Relaxed structures: RuCo2NiSi8

In RuCo2NiSi8, every Ru atom was replaced by Pd, Ir or Pt. Each began in the structure of RuCo2NiSi8, and the atoms and the lattice relaxed within its symmetry.

PdCo2NiSi8 (C2/m), relaxed in PBEsol (VASP):
{"group": "C2/m", "cell": {"a": 12.741, "b": 3.802, "c": 6.684, "beta": 99.1}, "sites": [["Co", "4i", 0.2471, 0, 0.7455], ["Ni", "2d", 0, 0.5, 0.5], ["Pd", "2a", 0, 0, 0], ["Si", "4i", 0.0665, 0, 0.676], ["Si", "4i", 0.0725, 0.5, 0.2059], ["Si", "4i", 0.1899, 0.5, 0.5631], ["Si", "4i", 0.1975, 0, 0.0674]]}

IrCo2NiSi8 (C2/m), relaxed in PBEsol (VASP):
{"group": "C2/m", "cell": {"a": 12.75, "b": 3.807, "c": 6.639, "beta": 99.61}, "sites": [["Co", "4i", 0.247, 0, 0.7439], ["Ir", "2a", 0, 0, 0], ["Ni", "2d", 0, 0.5, 0.5], ["Si", "4i", 0.0662, 0, 0.6776], ["Si", "4i", 0.0722, 0.5, 0.2034], ["Si", "4i", 0.1887, 0.5, 0.563], ["Si", "4i", 0.1961, 0, 0.0657]]}

PtCo2NiSi8 (C2/m), relaxed in PBEsol (VASP):
{"group": "C2/m", "cell": {"a": 12.773, "b": 3.815, "c": 6.681, "beta": 99.28}, "sites": [["Co", "4i", 0.2471, 0, 0.7448], ["Ni", "2d", 0, 0.5, 0.5], ["Pt", "2a", 0, 0, 0], ["Si", "4i", 0.067, 0, 0.6746], ["Si", "4i", 0.0729, 0.5, 0.2068], ["Si", "4i", 0.1899, 0.5, 0.5635], ["Si", "4i", 0.1982, 0, 0.0674]]}
